Relaxed structures: Mn2V3O8

One point defect at a time was put into Mn2V3O8: O vacancy (next to 2 Mn and 2 V); Mn-on-V antisite (site 1 of 2). The perfect cell has 26 atoms. Its lattice was held, and the atoms relaxed.

A neutral Mn-on-V antisite (site 1 of 2) in Mn2V3O8 (C2/m), 26-atom cell, spin-polarized, relaxed in r2SCAN:
{"group": "C2/m", "cell": {"a": 10.532, "b": 5.815, "c": 9.67, "beta": 109.96}, "sites": [["Mn", "2a", 0, 0, 0], ["Mn", "4i", 0.2261, 0.5, 0.0754], ["Mn", "4i", 0.2281, 0.5, 0.5801], ["O", "4i", 0.1, 0, 0.2042], ["O", "4i", 0.1012, 0, 0.7007], ["O", "4i", 0.1094, 0.5, 0.2116], ["O", "4i", 0.1108, 0.5, 0.7143], ["O", "8j", 0.1125, 0.2247, 0.9487], ["O", "8j", 0.1155, 0.2287, 0.4487], ["V", "2c", 0, 0, 0.5], ["V", "8j", 0.001, 0.2752, 0.2514]]}

A neutral Mn-on-V antisite (site 1 of 2) in Mn2V3O8 (C2/m), 26-atom cell, spin-polarized, relaxed in PBEsol:
{"group": "C2/m", "cell": {"a": 10.619, "b": 5.638, "c": 9.599, "beta": 112.51}, "sites": [["Mn", "2a", 0, 0, 0], ["Mn", "4i", 0.2291, 0.5, 0.0877], ["Mn", "4i", 0.2304, 0.5, 0.5905], ["O", "4i", 0.1034, 0, 0.2106], ["O", "4i", 0.1035, 0, 0.7081], ["O", "4i", 0.1134, 0.5, 0.2096], ["O", "4i", 0.1145, 0.5, 0.7112], ["O", "8j", 0.1139, 0.2297, 0.9519], ["O", "8j", 0.116, 0.2311, 0.4537], ["V", "2c", 0, 0, 0.5], ["V", "8j", 0.0002, 0.2839, 0.2506]]}
